Ga2Sb2NP3 (P3m1)

This crystal was built from Ga2Al2NP3 (P3m1; itself made from GaP by substitution) by replacing Al by Sb.

How was it computed?
We optimised the atoms and lattice with plane-wave r2SCAN in VASP, keeping the symmetry. For comparison we relaxed it with PBEsol (VASP).

Computing times, on virtual CPUs of a shared AMD EPYC server
Method | k-points | One run
r2SCAN (VASP) | 11×11×3 | not given
PBEsol (VASP) | 11×11×3 | not given
MS2 (GPAW) | 11×11×3 | 4.1 min on 8 CPUs
TASK (VASP) | 11×11×3 | not given
HSE06 (VASP) | 12×12×4 | not given
RPA@r2SCAN (VASP) | n/a | not given
One run is the wall time to compute the 8-atom cell from scratch, at fixed geometry with those k-points, plus any analysis of its bands, orbitals and charges, which differs between methods. HSE06 (VASP) takes its exact exchange from every second k-point along each axis. The RPA's time for a cell covers about twenty starts of its program, on the primitive cell and several k-meshes, which count as one run.

A machine-learned potential finds that this structure, once disturbed, distorts and gains at least 100 meV per atom. The formation energy's elemental references include orthorhombic P. The density of states is a broadened average over interpolated bands, and can be 20% or more from the value at the Fermi level itself.

What does the calculation predict?
Formation energy (eV/atom): r2SCAN gives 0.076, PBEsol gives 0.086
Volume per atom (Å³): r2SCAN gives 21.95, PBEsol gives 21.51
Density of states at E_F (states/eV per atom): r2SCAN gives 0.18, PBEsol gives 0.22

It has no band gap in r2SCAN, and the states at the Fermi level are mainly P p and Sb p. It has none in HSE06 either.

What is known of its stability?
At 0 K, the machine-learned potential PET-OMat-S finds it unstable, with imaginary vibration at the zone centre (down to 26i cm⁻¹). In r2SCAN it is unstable against its elements. The RPA's numerical error is about 5 meV per atom in a crystal with a clear gap and 15 in one without, or at times three times that, so it doesn't resolve smaller differences. In RPA@r2SCAN (VASP), at the r2SCAN geometry, this crystal's formation energy from the elements is 0.115 eV/atom.

Where are the atoms?
data_Ga2Sb2NP3
_symmetry_space_group_name_H-M 'P3m1'
_symmetry_Int_Tables_number 156
_cell_length_a 3.817
_cell_length_b 3.817
_cell_length_c 13.922
_cell_angle_alpha 90
_cell_angle_beta 90
_cell_angle_gamma 120
loop_
_atom_site_label
_atom_site_fract_x
_atom_site_fract_y
_atom_site_fract_z
N1 0.3333 0.6667 0.6563
Sb1 0.3333 0.6667 0.0101
Sb2 0.6667 0.3333 0.7018
P1 0.6667 0.3333 0.4559
P2 0.3333 0.6667 0.226
P3 0.6667 0.3333 0.9051
Ga1 0.6667 0.3333 0.2811
Ga2 0.3333 0.6667 0.5118